Relaxed structures: W4Se7Te

One point defect at a time was put into W4Se7Te: W vacancy (site 2 of 4); Te-on-W antisite (site 3 of 4); Te interstitial. The perfect cell has 36 atoms. Its lattice was held, and the atoms relaxed.

A neutral W vacancy (site 2 of 4) in W4Se7Te (P3m1), 36-atom cell, spin-polarized, relaxed in PBE+D3(BJ) (GPAW):
{"group": "P31m", "cell": {"a": 5.72, "c": 25.785}, "sites": [["Se", "1a", 0, 0, 0.3082], ["Se", "1a", 0, 0, 0.438], ["Se", "1a", 0, 0, 0.9468], ["Se", "2b", "1/3", "2/3", 0.3079], ["Se", "2b", "1/3", "2/3", 0.4381], ["Se", "2b", "1/3", "2/3", 0.9472], ["Se", "3c", 0, 0.3333, 0.6862], ["Se", "3c", 0, 0.3333, 0.5561], ["Se", "3c", 0, 0.3335, 0.0627], ["Se", "3c", 0, 0.3349, 0.1904], ["Te", "1a", 0, 0, 0.8084], ["Te", "2b", "1/3", "2/3", 0.8081], ["W", "1a", 0, 0, 0.6211], ["W", "2b", "1/3", "2/3", 0.1261], ["W", "2b", "1/3", "2/3", 0.6211], ["W", "3c", 0, 0.334, 0.3731], ["W", "3c", 0, 0.3343, 0.8826]]}

A neutral Te-on-W antisite (site 3 of 4) in W4Se7Te (P3m1), 36-atom cell, relaxed in PBE+D3(BJ) (GPAW):
36
Lattice="0 5.7203 0 -4.9539 -2.8602 0 0 0 25.7852" pbc="T T T"
Se -3.33 -1.913 1.695
Se -1.675 0.967 1.715
Se -0.008 3.8 1.715
W -1.674 -0.957 3.372
W -3.324 1.911 3.385
W -0.015 1.9 3.385
Se -3.318 -1.906 5.056
Se -1.672 0.948 5.051
Se -0.023 3.812 5.051
Se -1.667 -0.953 7.965
Se -3.319 1.907 7.964
Se -0.016 1.907 7.964
W -3.319 -1.907 9.637
W -1.667 0.954 9.637
W -0.016 3.813 9.637
Se -1.667 -0.953 11.308
Se -3.318 1.907 11.308
Se -0.016 1.907 11.308
Se -3.307 -1.9 14.218
Se -1.661 0.954 14.221
Se -0.012 3.818 14.221
W -1.662 -0.95 15.901
W -3.313 1.917 15.888
W -0.004 1.907 15.888
Se -3.316 -1.906 17.579
Se -4.951 0.947 17.558
Se -1.663 0.972 17.558
Te -1.459 -0.833 20.41
Te -3.335 1.775 20.835
Te -0.138 1.958 20.835
W -1.635 0.704 22.775
W -0.216 3.966 22.775
Te -2.954 -1.696 22.96
Se -3.389 1.662 24.406
Se -0.263 1.968 24.406
Se -1.452 -0.829 24.863

A neutral Te interstitial in W4Se7Te (P3m1), 36-atom cell, relaxed in PBE+D3(BJ) (GPAW):
37
Lattice="0 5.7203 0 -4.9539 -2.8602 0 0 0 25.7852" pbc="T T T"
Se -3.288 -1.469 1.813
Se -1.649 1.415 1.812
Se -0.01 4.252 1.813
W -4.948 -0.509 3.461
W -1.649 -0.501 3.46
W -3.304 2.351 3.461
Se -3.297 -1.461 5.118
Se -1.649 1.404 5.118
Se -0.001 4.259 5.118
Se -4.951 -0.491 7.769
Se -1.649 -0.492 7.769
Se -3.301 2.369 7.769
W -3.301 -1.444 9.425
W -4.952 1.416 9.425
W -1.649 1.416 9.424
Se -1.649 -0.489 11.079
Se -3.299 2.369 11.08
Se 0 2.369 11.08
Se -3.305 -1.42 13.719
Se -4.947 1.44 13.719
Se -1.649 1.424 13.756
W -1.649 -0.524 15.392
W -4.93 -0.447 15.385
W -3.322 2.414 15.385
Se -1.649 1.398 16.981
Se -3.331 -1.41 17.079
Se -4.921 1.45 17.079
Te -1.649 2.863 19.373
Te -4.942 -2.422 21.271
Te -3.31 0.438 21.271
Te -1.649 3.315 21.949
W -1.649 -0.195 23.34
W -4.687 -0.676 23.352
W -3.566 2.184 23.352
Se -1.649 3.304 24.792
Se -3.298 0.433 25.102
Se 0 0.433 25.102
